Computed properties of Ta6NbCo6 (R-3m)

The starting structure is a calculated one from the Open Quantum Materials Database.

Our DFT code relaxed the cell in PBEsol, with our DFT code's soft PAW datasets, plane waves to 420 eV, Gaussian smearing of 0.1 eV. That geometry also served for the hybrid HSE06 (our DFT code). A copy was also relaxed with the machine-learned potential MACE-MPA-0 and r2SCAN (our DFT code).

Computing times, on virtual CPUs of a shared AMD EPYC server
Method | k-points | One run
PBEsol (our DFT code) | 8×8×8 | 89 s on 1 CPU
r2SCAN (our DFT code) | 8×8×8 | 93 s on 1 CPU
SCAN+rVV10 (VASP) | 8×8×8 | not given
HSE06 (our DFT code) | 8×8×8 | 2.4 min on 16 CPUs
HSEsol (our DFT code) | 8×8×8 | 3.3 min on 16 CPUs
MACE-MPA-0 | n/a | under 1 s on 1 CPU
One run is the wall time to compute the 13-atom cell from scratch, at fixed geometry with those k-points, plus any analysis of its bands, orbitals and charges, which differs between methods.

The properties listed below are for a state with no moment on Co. HSE06 tends to make a metal's bands too wide and its moments too large, so a GGA is often nearer to measurement. The density of states is a broadened average over interpolated bands, and can be 20% or more from the value at the Fermi level itself.

The crystal is trigonal (R-3m). Its primitive cell in extended XYZ format, in Å:
13
Lattice="2.4506 4.2446 0 -2.4506 4.2446 0 0 -2.8298 8.6522" pbc="T T T"
Co 1.199 4.968 2.037
Co -1.199 0.692 6.615
Co 0 7.043 2.037
Co 0 -1.384 6.615
Co -1.199 4.968 2.037
Co 1.199 0.692 6.615
Nb 0 0 0
Ta 0 0 4.312
Ta 0 5.66 4.34
Ta 0 2.83 0.324
Ta 0 2.83 8.329
Ta 0 2.83 3.024
Ta 0 2.83 5.628

At 0 K, PBEsol finds no imaginary vibration at the zone centre.

Property | PBEsol | HSE06 | MACE-MPA-0 | r2SCAN
Formation energy (eV/atom) | −0.269 | n/a | −0.249 | −0.140
Volume per atom (Å³) | 13.85 | n/a | 14.44 | 14.05
Bulk modulus (GPa) | 247 | n/a | 231 | 243
Density of states within 0.4 eV of E_F (states/eV per atom) | 1.04 | 0.68 | n/a | 0.97
Shear modulus (GPa) | 114 | n/a | 82 | 117
Debye temperature from elasticity (K) | 394 | n/a | 337 | 399
Highest phonon at Γ (cm⁻¹) | 321 | n/a | 280 | 320

It has no band gap in PBEsol, and the states at the Fermi level are mainly Co d and Ta d. It has none in HSE06 or HSEsol either.